Monoclinic Au2HgSiS3Te from first principles

This crystal was built from Cu2CdSiS3Te (Cm) by replacing Cu by Au, then replacing Cd by Hg.

Method
PBEsol: plane-wave DFT (GPAW), gave the structure
HSE06: hybrid DFT (VASP), at the PBEsol geometry
r2SCAN: meta-GGA DFT (VASP), at the PBEsol geometry

Computing times, on virtual CPUs of a shared AMD EPYC server
Method | k-points | One run
PBEsol (GPAW) | 7×7×6 | 3 min on 6 CPUs
r2SCAN (VASP) | 7×7×6 | not given
CAM-B3LYP (VASP) | 3×3×3 | not given
HSE06 (VASP) | 4×4×4 | not given
One run is the wall time to compute the 8-atom cell from scratch, at fixed geometry with those k-points, plus any analysis of its bands, orbitals and charges, which differs between methods. Semilocal runs correct the energies, forces and stresses of CAM-B3LYP (VASP) for a coarse k-mesh, and a single run's time leaves them out.

Spin-orbit coupling is left out of the properties listed below, though the crystal holds Hg and Te. The formation energy's elemental references include the S8 molecule.

Properties
Band gap (eV): PBEsol gives 0.00, HSE06 gives 0.63, r2SCAN gives 0.19
Formation energy (eV/atom): PBEsol gives −0.166
Volume per atom (Å³): PBEsol gives 23.32

It has no band gap in PBEsol. The machine-learned potential PET-OMat-S has no result, as it relaxes the parent to another structure.

Structure
The crystal is monoclinic, Cm (No. 8), with a = 8.512 Å, b = 7.930 Å, c = 6.957 Å, β = 127.4°. Its sites are Si 2a (0.952, 0, 0.476); S 2a (0.824, 0, 0.663), 4b (0.392, 0.282, 0.252); Au 4b (0.057, 0.199, 0.971); Hg 2a (0.388, 0, 0.447); Te 2a (0.327, 0, 0.788). Si has 3 S at 2.15 to 2.17 and 1 Te at 2.54 Å.